K2NaVO3 (P42/mnm)

The starting structure is that of Na3AuO3 (P42/mnm), with Au replaced by V, and the Na on one of its sites replaced by K.

Method
VASP relaxed the atoms and the lattice in PBE+U, with PBE PAW potentials (O, Na_pv, K_sv, V_pv), a 520 eV cutoff, Gaussian smearing of 0.05 eV, U = 3.25 eV on V d and 3×3×4 k-points along the computed cell's own vectors. r2SCAN was run once at that geometry, with no U, from the same starting spins. The spins are collinear and spin–orbit coupling is left out, so no moment has an orbital part. An atom's moment is the part within a sphere round it, so the atoms' moments needn't add up to the cell's. In a test, a search of spin orders like the one below ended with antiparallel spins for three in four known antiferromagnets, and with parallel ones for seven in eight ferromagnets.

Computing times, on virtual CPUs of a shared Intel Xeon server
Method | k-points | Work | Runs | Total CPU time
PBE+U (VASP) | 3×3×4 | 1 cell of 28 atoms, relaxed | 8 | 5.4 h
r2SCAN (VASP) | 3×3×4 | 1 cell of 28 atoms, fixed geometry | 1 | 9.7 h
A total includes any relaxation, mostly from another method's geometry, and further runs for band edges, spin states, other properties or references, whose cells and meshes can differ.

A machine-learned potential finds that the relaxed structure, once disturbed, distorts and gains about 11 meV per atom or more. The PBE+U formation energy is against the pure elements, each relaxed by the same method but with no U on V. It includes the fitted corrections of Wang et al. (2021) that the Materials Project uses: −0.687 eV for each O and −1.700 eV for each V. In a test on known compounds, such values lay typically 0.05 eV per atom from measured enthalpies, and over 0.18 in one case of ten. It doesn't show whether the crystal is stable against other compounds.

Structure
The crystal is tetragonal (P42/mnm). Its 28-atom cell in JSON:
{"lattice_angstrom": [[9.6048, 0.0, 0.0], [0.0, 9.6048, 0.0], [0.0, 0.0, 5.3105]], "species": ["O", "O", "O", "O", "O", "O", "O", "O", "O", "O", "O", "O", "Na", "Na", "Na", "Na", "K", "K", "K", "K", "K", "K", "K", "K", "V", "V", "V", "V"], "fractional": [[0.4064, 0.5936, 0.0], [0.8034, 0.6074, 0.0], [0.1074, 0.6966, 0.5], [0.6074, 0.8034, 0.0], [0.3034, 0.8926, 0.5], [0.9064, 0.9064, 0.5], [0.0936, 0.0936, 0.5], [0.6966, 0.1074, 0.5], [0.3926, 0.1966, 0.0], [0.8926, 0.3034, 0.5], [0.1966, 0.3926, 0.0], [0.5936, 0.4064, 0.0], [0.35, 0.65, 0.5], [0.85, 0.85, 0.0], [0.15, 0.15, 0.0], [0.65, 0.35, 0.5], [0.1171, 0.6429, 0.0], [0.8571, 0.6171, 0.5], [0.3571, 0.8829, 0.0], [0.6171, 0.8571, 0.5], [0.3829, 0.1429, 0.5], [0.6429, 0.1171, 0.0], [0.1429, 0.3829, 0.5], [0.8829, 0.3571, 0.0], [0.6131, 0.6131, 0.0], [0.1131, 0.8869, 0.5], [0.8869, 0.1131, 0.5], [0.3869, 0.3869, 0.0]]}

Spin moments in μB, in the same order of atoms:
PBE+U: 0.00 0.00 0.00 0.00 0.00 0.00 0.00 0.00 0.00 0.00 0.00 0.00 0.00 0.00 0.00 0.00 0.00 0.00 0.00 0.00 0.00 0.00 0.00 0.00 0.00 0.00 0.00 0.00
r2SCAN: 0.00 0.00 0.00 0.00 0.00 0.00 0.00 0.00 0.00 0.00 0.00 0.00 0.00 0.00 0.00 0.00 0.00 0.00 0.00 0.00 0.00 0.00 0.00 0.00 0.00 0.00 0.00 0.00

Results
Property | Method and value
Net spin moment of the 28-atom cell | PBE+U gives 0.00 μB, r2SCAN gives 0.00 μB
Formation energy | PBE+U gives −1.803 eV/atom
Volume | PBE+U gives 17.50 Å³ per atom

In PBE+U the state given has no atom with a moment of 0.1 μB or more, and a gap at the computed k-points. Its spins started with sizes of 3 μB on V. The crystal was first relaxed from a start with parallel spins, and two other patterns of signs were then tried at that geometry. The lower lay 190 meV per atom of V below the first state, so it was relaxed in its turn and is the one given. The first had parallel spins, with a net moment of 5.00 μB for this cell. An order that wasn't tried may lie lower. The relaxation kept the symmetry of the atoms and their starting spins. Any distortions of under 0.02 Å were then averaged out.